Relaxed structures: Sc2RuIn

Films of Sc2RuIn with (110) faces were cut to different thicknesses. Each has the bulk's composition, and bare surfaces. The in-plane lattice was held at the bulk's, and all atoms relaxed.

Sc2RuIn (P4/mmm), relaxed in r2SCAN (VASP):
{"group": "P4/mmm", "cell": {"a": 3.303, "c": 7.118}, "sites": [["In", "1d", 0.5, 0.5, 0.5], ["Ru", "1c", 0.5, 0.5, 0], ["Sc", "2g", 0, 0, 0.2119]]}

Sc2RuIn (P4/mmm), relaxed in PBEsol (VASP):
{"group": "P4/mmm", "cell": {"a": 3.262, "c": 7.084}, "sites": [["In", "1d", 0.5, 0.5, 0.5], ["Ru", "1c", 0.5, 0.5, 0], ["Sc", "2g", 0, 0, 0.2117]]}

The (110) surface of Sc2RuIn (P4/mmm), 4.6 Å film, relaxed in r2SCAN (VASP):
8
Lattice="7.1187 0 0 0 4.6716 0 0 0 15.3067" pbc="T T F"
In 3.559 0 6.49
Sc 1.481 2.336 6.485
Sc 5.638 2.336 6.485
Ru 0 0 6.66
Ru 0 2.336 8.646
Sc 1.481 0 8.821
Sc 5.638 0 8.821
In 3.559 2.336 8.817

The (110) surface of Sc2RuIn (P4/mmm), 4.6 Å film, relaxed in PBEsol (VASP):
8
Lattice="7.0842 0 0 0 4.6134 0 0 0 15.3067" pbc="T T F"
In 3.542 0 6.514
Sc 1.47 2.307 6.496
Sc 5.614 2.307 6.496
Ru 0 0 6.685
Ru 0 2.307 8.622
Sc 1.47 0 8.81
Sc 5.614 0 8.81
In 3.542 2.307 8.792

The (110) surface of Sc2RuIn (P4/mmm), 6.9 Å film, relaxed in r2SCAN (VASP):
12
Lattice="7.1187 0 0 0 4.6716 0 0 0 17.6134" pbc="T T F"
In 3.559 0 6.35
Sc 1.517 2.336 6.465
Sc 5.602 2.336 6.465
Ru 0 0 6.657
Sc 1.515 0 8.807
Sc 5.603 0 8.807
Ru 0 2.336 8.807
In 3.559 2.336 8.807
Ru 0 0 10.956
Sc 1.517 2.336 11.149
Sc 5.602 2.336 11.149
In 3.559 0 11.264

The (110) surface of Sc2RuIn (P4/mmm), 6.9 Å film, relaxed in PBEsol (VASP):
12
Lattice="7.0842 0 0 0 4.6134 0 0 0 17.6134" pbc="T T F"
In 3.542 0 6.391
Sc 1.496 2.307 6.492
Sc 5.588 2.307 6.492
Ru 0 0 6.691
Sc 1.51 0 8.807
Sc 5.574 0 8.807
Ru 0 2.307 8.807
In 3.542 2.307 8.807
Ru 0 0 10.923
Sc 1.496 2.307 11.122
Sc 5.588 2.307 11.122
In 3.542 0 11.222

The (110) surface of Sc2RuIn (P4/mmm), 9.2 Å film, relaxed in r2SCAN (VASP):
16
Lattice="7.1187 0 0 0 4.6716 0 0 0 19.9201" pbc="T T F"
In 3.559 0 6.399
Sc 1.5 2.336 6.436
Sc 5.619 2.336 6.436
Ru 0 0 6.658
In 3.559 2.336 8.71
Sc 1.519 0 8.793
Sc 5.6 0 8.793
Ru 0 2.336 8.776
Ru 0 0 11.144
Sc 1.519 2.336 11.128
Sc 5.6 2.336 11.128
In 3.559 0 11.21
Ru 0 2.336 13.262
Sc 1.5 0 13.484
Sc 5.619 0 13.484
In 3.559 2.336 13.522

The (110) surface of Sc2RuIn (P4/mmm), 9.2 Å film, relaxed in PBEsol (VASP):
16
Lattice="7.0842 0 0 0 4.6134 0 0 0 19.9201" pbc="T T F"
In 3.542 0 6.447
Sc 1.484 2.307 6.472
Sc 5.6 2.307 6.472
Ru 0 0 6.705
In 3.542 2.307 8.723
Sc 1.513 0 8.807
Sc 5.571 0 8.807
Ru 0 2.307 8.789
Ru 0 0 11.132
Sc 1.513 2.307 11.113
Sc 5.571 2.307 11.113
In 3.542 0 11.197
Ru 0 2.307 13.216
Sc 1.484 0 13.449
Sc 5.6 0 13.449
In 3.542 2.307 13.473
